Relaxed structures: Ta2BeNb3

In Ta2BeNb3, every Nb atom was replaced by Mn or Co. Each began in the structure of Ta2BeNb3, and the atoms and the lattice relaxed within its symmetry.

Ta2BeNb3 (R-3m), relaxed in OFR2 (VASP):
{"group": "R-3m", "cell": {"a": 5.194, "c": 12.822}, "sites": [["Be", "3b", 0, 0, 0.5], ["Nb", "9e", 0, 0.5, 0], ["Ta", "6c", 0, 0, 0.1301]]}

Ta2Mn3Be (R-3m), relaxed in PBEsol (our DFT code):
{"group": "R-3m", "cell": {"a": 4.688, "c": 11.607}, "sites": [["Be", "3b", 0, 0, 0.5], ["Mn", "9e", 0, 0.5, 0], ["Ta", "6c", 0, 0, 0.1245]]}

Ta2Mn3Be (R-3m), relaxed in OFR2 (VASP):
{"group": "R-3m", "cell": {"a": 4.69, "c": 11.652}, "sites": [["Be", "3b", 0, 0, 0.5], ["Mn", "9e", 0, 0.5, 0], ["Ta", "6c", 0, 0, 0.1243]]}

Ta2Mn3Be (R-3m), relaxed in HSE06 (our DFT code):
{"group": "R-3m", "cell": {"a": 4.675, "c": 11.723}, "sites": [["Be", "3b", 0, 0, 0.5], ["Mn", "9e", 0, 0.5, 0], ["Ta", "6c", 0, 0, 0.1231]]}

Ta2BeCo3 (R-3m), relaxed in PBEsol (our DFT code):
{"group": "R-3m", "cell": {"a": 4.748, "c": 10.933}, "sites": [["Be", "3a", 0, 0, 0], ["Co", "9d", 0, 0.5, 0.5], ["Ta", "6c", 0, 0, 0.3729]]}

Ta2BeCo3 (R-3m), relaxed in OFR2 (VASP):
{"group": "R-3m", "cell": {"a": 4.745, "c": 10.96}, "sites": [["Be", "3a", 0, 0, 0], ["Co", "9d", 0, 0.5, 0.5], ["Ta", "6c", 0, 0, 0.3729]]}

Ta2BeCo3 (R-3m), relaxed in HSE06 (our DFT code):
{"group": "R-3m", "cell": {"a": 4.785, "c": 10.811}, "sites": [["Be", "3a", 0, 0, 0], ["Co", "9d", 0, 0.5, 0.5], ["Ta", "6c", 0, 0, 0.3713]]}

Ta2BeCo3 (R-3m), held on the lattice of Ta2BeNb3, spin-polarized, relaxed in r2SCAN (our DFT code):
{"group": "R-3m", "cell": {"a": 5.219, "c": 12.898}, "sites": [["Be", "3b", 0, 0, 0.5], ["Co", "9e", 0, 0.5, 0], ["Ta", "6c", 0, 0, 0.1208]]}

Ta2BeCo3 (R-3m), held on the lattice of Ta2BeNb3, spin-polarized, relaxed in PBEsol (our DFT code):
{"group": "R-3m", "cell": {"a": 5.179, "c": 12.8}, "sites": [["Be", "3b", 0, 0, 0.5], ["Co", "9e", 0, 0.5, 0], ["Ta", "6c", 0, 0, 0.1171]]}

Ta2BeCo3 (R-3m), held on the lattice of Ta2BeNb3, spin-polarized, relaxed in HSE06 (our DFT code):
{"group": "R-3m", "cell": {"a": 5.224, "c": 12.799}, "sites": [["Be", "3b", 0, 0, 0.5], ["Co", "9e", 0, 0.5, 0], ["Ta", "6c", 0, 0, 0.1122]]}
